Relaxed structures: GaTaTe4

Sheets with different numbers of (100) layers were taken from layered GaTaTe4, stacked as in the bulk. Indices refer to the conventional cell of the ordered crystal (P2/m). Each sheet stands free in vacuum, and its atoms and in-plane lattice relaxed.

A sheet of GaTaTe4 (P2/m), 1 layer, relaxed in PBE+D3(BJ):
6
Lattice="7.2935 0 0 0 3.4181 0 0 0 16.4328" pbc="T T F"
Te 2.343 0 6.463
Te 5.886 1.709 6.475
Ga 0 0 8.216
Ta 3.647 1.709 8.216
Te 4.95 0 9.97
Te 1.407 1.709 9.958

A sheet of GaTaTe4 (P2/m), 2 layers, relaxed in PBE+D3(BJ):
12
Lattice="7.2706 0 0 0 3.4479 0 0 0 22.6714" pbc="T T F"
Te 2.324 0 6.32
Te 5.686 1.724 6.327
Ga 0.005 0 7.859
Ta 3.537 1.724 8.186
Te 1.209 1.724 9.738
Te 4.855 0 9.865
Te 2.645 0 12.806
Te 6.29 1.724 12.933
Ta 3.963 1.724 14.485
Ga 0.225 0 14.812
Te 1.814 1.724 16.344
Te 5.176 0 16.351

A sheet of GaTaTe4 (P2/m), 3 layers, relaxed in PBE+D3(BJ):
18
Lattice="7.0316 0 0 0 3.6916 0 0 0 28.91" pbc="T T F"
Te 2.656 0 6.321
Te 5.826 1.846 6.522
Ga 0.396 0 7.799
Ta 3.599 1.846 8.274
Te 1.24 1.846 9.69
Te 4.746 0 9.931
Te 2.579 0 12.711
Te 5.98 1.846 12.822
Ga 0.222 0 14.455
Ta 3.737 1.846 14.455
Te 1.495 1.846 16.087
Te 4.896 0 16.199
Te 2.729 0 18.979
Te 6.235 1.846 19.22
Ta 3.876 1.846 20.636
Ga 0.047 0 21.111
Te 1.649 1.846 22.388
Te 4.819 0 22.589
